Computed properties of Zr2WVC4 (R3m)

The starting structure is that of HfTa2VC4 (R3m), with Hf replaced by Zr and Ta replaced by equal parts of Zr and W in one ordered arrangement.

How was it computed?
We optimised the atoms and lattice with plane-wave r2SCAN in our DFT code, keeping the symmetry. We then ran the hybrid HSE06 (our DFT code) on the result. For comparison we relaxed it with PBEsol (our DFT code).

Computing times, on virtual CPUs of a shared AMD EPYC server
Method | k-points | One run
r2SCAN (our DFT code) | 14×14×14 | 3 min on 1 CPU
r2SCAN (VASP) | 14×14×14 | not given
PBEsol (our DFT code) | 14×14×14 | 1.8 min on 1 CPU
r2SCAN+SOC (our DFT code) | 14×14×14 | 3.2 min on 2 CPUs
HSE06 (our DFT code) | 13×13×13 | 1.9 min on 16 CPUs
HSE12s (our DFT code) | 13×13×13 | 78 s on 16 CPUs
One run is the wall time to compute the 8-atom cell from scratch, at fixed geometry with those k-points, plus any analysis of its bands, orbitals and charges, which differs between methods.

The formation energy's elemental references include diamond-cubic C. HSE06 tends to make a metal's bands too wide and its moments too large, so a GGA is often nearer to measurement. The density of states is a broadened average over interpolated bands, and can be 20% or more from the value at the Fermi level itself.

Where are the atoms?
The crystal is trigonal (R3m). Its primitive cell in extended XYZ format, in Å:
8
Lattice="1.5949 2.7624 0 -1.5949 2.7624 0 0 -1.8416 10.2257" pbc="T T T"
C 0 1.842 1.267
C 0 0 4.042
C 0 1.842 8.726
C 0 3.683 6.453
V 0 0 7.539
Zr 0 3.683 10.071
Zr 0 3.683 2.627
W 0 1.842 5.292

What does the calculation predict?
Property | Method and value
Formation energy (eV/atom) | r2SCAN gives −0.590, PBEsol gives −0.528
Volume per atom (Å³) | r2SCAN gives 11.26, PBEsol gives 11.02
Bulk modulus (GPa) | PBEsol gives 287
Density of states at E_F (states/eV per atom) | r2SCAN gives 0.36, HSE06 gives 0.25, PBEsol gives 0.40
Shear modulus (GPa) | PBEsol gives 179
Debye temperature from elasticity (K) | PBEsol gives 670

It has no band gap in r2SCAN, and the states at the Fermi level are mainly V d and W d. It has none in HSE06 or HSE12s either.

What is known of its stability?
At 0 K, PBEsol finds no imaginary vibration at the zone centre, though the machine-learned potential PET-OMAD-S finds a vibration that is very soft or unstable.